Relaxed structures: Pb3SrTa2O9

In Pb3SrTa2O9, every O atom was replaced by S or Se. Each began in the structure of Pb3SrTa2O9, and the atoms and the lattice relaxed within its symmetry.

Pb3SrTa2O9 (P-3m1), unstable to distortion according to a learned potential, relaxed in PBEsol (VASP):
{"group": "P-3m1", "cell": {"a": 5.785, "c": 8.038}, "sites": [["O", "3e", 0, 0.5, 0], ["O", "6i", 0.1679, 0.3358, 0.7184], ["Pb", "1a", 0, 0, 0], ["Pb", "2d", "1/3", "2/3", 0.2353], ["Sr", "1b", 0, 0, 0.5], ["Ta", "2d", "1/3", "2/3", 0.8254]]}

Pb3SrTa2O9 (P-3m1), unstable to distortion according to a learned potential, relaxed in r2SCAN (VASP):
{"group": "P-3m1", "cell": {"a": 5.826, "c": 8.04}, "sites": [["O", "3e", 0, 0.5, 0], ["O", "6i", 0.169, 0.3381, 0.7184], ["Pb", "1a", 0, 0, 0], ["Pb", "2d", "1/3", "2/3", 0.236], ["Sr", "1b", 0, 0, 0.5], ["Ta", "2d", "1/3", "2/3", 0.8246]]}

Pb3SrTa2S9 (P-3m1), unstable to distortion according to a learned potential, relaxed in PBEsol (VASP):
{"group": "P-3m1", "cell": {"a": 6.776, "c": 10.027}, "sites": [["Pb", "1a", 0, 0, 0], ["Pb", "2d", "1/3", "2/3", 0.2002], ["S", "3e", 0, 0.5, 0], ["S", "6i", 0.1602, 0.3205, 0.7203], ["Sr", "1b", 0, 0, 0.5], ["Ta", "2d", "1/3", "2/3", 0.8213]]}

Pb3SrTa2S9 (P-3m1), unstable to distortion according to a learned potential, relaxed in r2SCAN (VASP):
{"group": "P-3m1", "cell": {"a": 6.905, "c": 10.035}, "sites": [["Pb", "1a", 0, 0, 0], ["Pb", "2d", "1/3", "2/3", 0.1976], ["S", "3e", 0, 0.5, 0], ["S", "6i", 0.1634, 0.3267, 0.7175], ["Sr", "1b", 0, 0, 0.5], ["Ta", "2d", "1/3", "2/3", 0.8177]]}

Pb3SrTa2Se9 (P-3m1), unstable to distortion according to a learned potential, relaxed in PBEsol (VASP):
{"group": "P-3m1", "cell": {"a": 7.086, "c": 10.541}, "sites": [["Pb", "1a", 0, 0, 0], ["Pb", "2d", "1/3", "2/3", 0.1953], ["Se", "3e", 0, 0.5, 0], ["Se", "6i", 0.1584, 0.3167, 0.72], ["Sr", "1b", 0, 0, 0.5], ["Ta", "2d", "1/3", "2/3", 0.8195]]}

Pb3SrTa2Se9 (P-3m1), unstable to distortion according to a learned potential, relaxed in r2SCAN (VASP):
{"group": "P-3m1", "cell": {"a": 7.228, "c": 10.536}, "sites": [["Pb", "1a", 0, 0, 0], ["Pb", "2d", "1/3", "2/3", 0.1922], ["Se", "3e", 0, 0.5, 0], ["Se", "6i", 0.1618, 0.3237, 0.7164], ["Sr", "1b", 0, 0, 0.5], ["Ta", "2d", "1/3", "2/3", 0.8154]]}
